Relaxed structures: Si2CGe

One point defect at a time was put into Si2CGe: Si vacancy (site 3 of 8); Si vacancy (site 6 of 8). The perfect cell has 48 atoms. Its lattice was held, and the atoms relaxed.

A neutral Si vacancy (site 3 of 8) in Si2CGe (Cm), 48-atom cell, relaxed in r2SCAN:
47
Lattice="5.19 2.9964 0.0003 0 5.9929 0.0002 1.7312 0.9995 23.466" pbc="T T T"
C 1.732 2.995 0.049
C 5.19 2.999 0.05
C 3.458 5.992 0.05
Si 1.731 2.996 1.946
Si 5.19 2.998 1.946
Si 3.459 5.992 1.946
C 1.726 4.992 2.506
C 5.19 4.998 2.506
C 3.464 7.988 2.506
Si 1.625 4.934 4.411
Si 5.19 5.115 4.41
Si 3.565 7.93 4.41
Ge 1.73 0.999 5.467
Ge 3.46 3.995 5.468
Ge 5.19 6.991 5.797
Si 1.73 1 7.846
Si 3.461 3.995 7.847
Ge 1.381 3.199 8.744
Ge 3.809 6.195 8.744
Ge 5.191 8.586 8.744
Si 1.739 2.992 11.116
Si 5.191 3.006 11.116
Si 3.453 5.989 11.116
Ge 1.718 4.987 12.218
Ge 5.191 5.009 12.218
Ge 3.473 7.984 12.218
Si 3.459 1.999 14.593
Si 1.732 4.995 14.593
Si 5.191 4.993 14.593
C 1.731 0.999 15.165
C 3.461 3.996 15.165
C 5.191 6.992 15.165
Si 1.731 0.999 17.052
Si 3.461 3.996 17.052
Si 5.191 6.992 17.053
C 1.73 2.998 17.62
C 3.462 5.994 17.62
C 5.191 8.989 17.62
Si 1.731 2.997 19.519
Si 5.191 2.997 19.519
Si 3.461 5.993 19.519
Ge 3.461 1.998 20.589
Ge 1.731 4.995 20.59
Ge 5.191 4.995 20.589
Si 3.461 1.998 22.956
Si 1.731 4.995 22.958
Si 5.191 4.995 22.956

A neutral Si vacancy (site 3 of 8) in Si2CGe (Cm), 48-atom cell, relaxed in PBEsol:
47
Lattice="5.0774 2.9314 0.0003 -0.0005 5.8637 0.0002 1.6936 0.9778 23.8678" pbc="T T T"
C 1.696 2.93 0.055
C 5.077 2.936 0.055
C 3.381 5.861 0.056
Si 1.699 2.928 1.967
Si 5.077 2.939 1.967
Si 3.378 5.86 1.967
C 1.682 4.88 2.515
C 5.077 4.898 2.515
C 3.395 7.812 2.515
Si 1.532 4.794 4.416
Si 5.078 5.071 4.416
Si 3.545 7.726 4.416
Ge 1.693 0.977 5.522
Ge 3.385 3.909 5.522
Ge 5.077 6.841 6.003
Si 1.694 0.978 7.902
Si 3.386 3.909 7.902
Ge 1.341 3.136 8.881
Ge 3.739 6.068 8.881
Ge 5.078 8.388 8.882
Si 1.738 2.907 11.253
Si 5.078 2.983 11.253
Si 3.341 5.838 11.252
Ge 1.65 4.862 12.499
Ge 5.078 4.937 12.499
Ge 3.429 7.793 12.499
Si 1.689 4.885 14.903
Si 5.078 4.89 14.903
Si 3.388 7.816 14.903
C 1.693 0.977 15.453
C 3.385 3.909 15.453
C 5.077 6.841 15.463
Si 1.693 0.977 17.354
Si 3.385 3.909 17.354
Si 5.077 6.841 17.359
C 1.693 2.932 17.916
C 5.078 2.932 17.916
C 3.384 5.863 17.916
Si 1.695 2.931 19.81
Si 5.078 2.934 19.81
Si 3.383 5.863 19.81
Ge 1.691 4.886 20.995
Ge 5.078 4.888 20.994
Ge 3.387 7.817 20.994
Si 3.386 1.955 23.389
Si 1.693 4.887 23.39
Si 5.078 4.887 23.389

A neutral Si vacancy (site 6 of 8) in Si2CGe (Cm), 48-atom cell, relaxed in r2SCAN:
47
Lattice="5.19 2.9964 0.0003 0 5.9929 0.0002 1.7312 0.9995 23.466" pbc="T T T"
C 1.729 2.997 0.041
C 5.19 8.988 0.041
C 3.461 5.993 0.073
Si 1.73 2.996 1.925
Si 5.19 2.997 1.925
Si 3.459 5.993 1.944
C 3.457 2.002 2.493
C 1.729 4.994 2.493
C 5.193 4.989 2.493
Si 3.456 2.003 4.381
Si 1.729 4.994 4.381
Si 5.193 4.988 4.381
Ge 3.46 3.998 5.45
Ge 1.732 6.99 5.45
Ge 5.187 6.99 5.43
Si 3.461 3.997 7.787
Si 1.732 6.991 7.787
Si 5.19 6.992 7.755
Ge 1.72 3.003 8.832
Ge 3.472 6 8.836
Ge 5.191 8.978 8.833
Si 1.713 3.007 11.183
Si 3.479 6.004 11.186
Si 5.191 8.969 11.184
Ge 3.439 2.012 12.287
Ge 1.752 5.007 12.287
Ge 5.191 4.969 12.287
Si 1.672 4.961 14.708
Si 5.191 5.062 14.709
Si 3.519 7.957 14.709
C 5.19 6.992 14.954
C 1.731 0.999 15.174
C 3.461 3.996 15.174
Si 1.731 0.999 17.078
Si 3.461 3.996 17.078
C 2.19 2.732 17.682
C 5.191 3.528 17.682
C 3.001 5.728 17.682
Si 1.744 2.989 19.385
Si 5.191 3.012 19.385
Si 3.448 5.986 19.385
Ge 1.716 4.986 20.574
Ge 5.191 5.012 20.575
Ge 3.476 7.982 20.575
Si 1.716 4.986 22.953
Si 5.191 5.012 22.953
Si 3.476 7.982 22.953

A neutral Si vacancy (site 6 of 8) in Si2CGe (Cm), 48-atom cell, relaxed in PBEsol:
47
Lattice="5.0774 2.9314 0.0003 -0.0005 5.8637 0.0002 1.6936 0.9778 23.8678" pbc="T T T"
C 1.692 2.932 0.018
C 5.078 2.931 0.018
C 3.385 5.864 0.048
Si 1.692 2.932 1.909
Si 5.078 2.931 1.909
Si 3.385 5.864 1.929
C 3.384 1.959 2.461
C 1.691 4.885 2.461
C 5.081 4.882 2.461
Si 3.377 1.965 4.342
Si 1.696 4.889 4.342
Si 5.082 4.874 4.342
Ge 3.385 3.913 5.525
Ge 1.696 6.839 5.525
Ge 5.074 6.839 5.492
Si 5.076 6.84 7.805
Si 3.385 3.91 7.85
Si 1.693 6.84 7.85
Ge 1.678 2.94 9.015
Ge 3.398 5.871 9.018
Ge 5.077 8.778 9.015
Si 1.662 2.95 11.368
Si 3.416 5.882 11.37
Si 5.078 8.76 11.368
Ge 3.351 1.975 12.605
Ge 5.078 4.846 12.605
Ge 1.726 4.906 12.605
Si 1.641 4.857 15.064
Si 5.078 4.946 15.064
Si 3.437 7.789 15.064
C 5.078 6.841 15.297
C 1.693 0.978 15.488
C 3.386 3.909 15.488
Si 1.693 0.978 17.408
Si 3.386 3.909 17.409
C 2.097 2.699 17.99
C 5.078 3.398 17.991
C 2.982 5.631 17.99
Si 1.682 2.938 19.695
Si 3.397 5.87 19.695
Si 5.077 8.782 19.695
Ge 3.381 1.957 20.97
Ge 1.697 4.889 20.97
Ge 5.078 4.882 20.97
Si 1.681 4.88 23.352
Si 5.079 4.902 23.352
Si 3.399 7.811 23.352
